TiW2Sn (Ama2)

This crystal was built from TiNb2Sn (Ama2) by replacing Nb by W.

Structure relaxed by r2SCAN in our DFT code. Also run on that structure: the hybrid HSE06 (our DFT code). Relaxed separately: PBEsol (our DFT code) and the machine-learned potential SevenNet-0.

Computing times, on virtual CPUs of a shared AMD EPYC server
Method | k-points | One run
r2SCAN (our DFT code) | 8×8×8 | 2.5 min on 1 CPU
PBEsol (our DFT code) | 8×8×8 | 94 s on 1 CPU
revTPSS (VASP) | 8×8×8 | not given
HSE06 (our DFT code) | 7×7×7 | 1.7 min on 8 CPUs
HSE03 (our DFT code) | 7×7×7 | 93 s on 8 CPUs
SevenNet-0 | n/a | under 1 s on 1 CPU
PBEsol+DMFT (w2dynamics) | 8×8×8 | not given
One run is the wall time to compute the 8-atom cell from scratch, at fixed geometry with those k-points, plus any analysis of its bands, orbitals and charges, which differs between methods. DMFT's k-points and times are for primitive cells, which can have fewer atoms, and one run covers its bands and all the iterations of its loop.

HSE06 tends to make a metal's bands too wide and its moments too large, so a GGA is often nearer to measurement. The density of states is a broadened average over interpolated bands, and can be 20% or more from the value at the Fermi level itself.

Property | Method and value
Formation energy (eV/atom) | r2SCAN gives 0.020, PBEsol gives −0.025, SevenNet-0 gives −0.139
Volume per atom (Å³) | r2SCAN gives 16.77, PBEsol gives 16.49, SevenNet-0 gives 16.92
Bulk modulus (GPa) | PBEsol gives 214, SevenNet-0 gives 231
Density of states at E_F (states/eV per atom) | r2SCAN gives 0.37, HSE06 gives 0.19, PBEsol gives 0.43
Shear modulus (GPa) | PBEsol gives 99, SevenNet-0 gives 71
Debye temperature from elasticity (K) | PBEsol gives 355, SevenNet-0 gives 305
Highest phonon at Γ (cm⁻¹) | PBEsol gives 313, SevenNet-0 gives 253

It has no band gap in r2SCAN, and the states at the Fermi level are mainly W d and Ti d. It has none in HSE06 or HSE03 either. Dynamical mean-field theory (PBEsol+DMFT in w2dynamics; U = 3.7 eV and J = 0.57 eV on Ti d) describes the paramagnet at 600 K. Such results depend on U and J. The paramagnet is a Fermi liquid. It has a mass enhancement of 1.1 and no large unscreened d moment.

At 0 K, r2SCAN finds no imaginary vibration in a supercell of 64 atoms.

Orthorhombic, Ama2 (No. 40), with a = 5.162 Å, b = 7.201 Å, c = 7.218 Å
Ti 4b (3/4, 0.130, 0.001)
W 4a (0, 0, 0.609), 4b (1/4, 0.122, 0.250)
Sn 4b (1/4, 0.237, 0.870)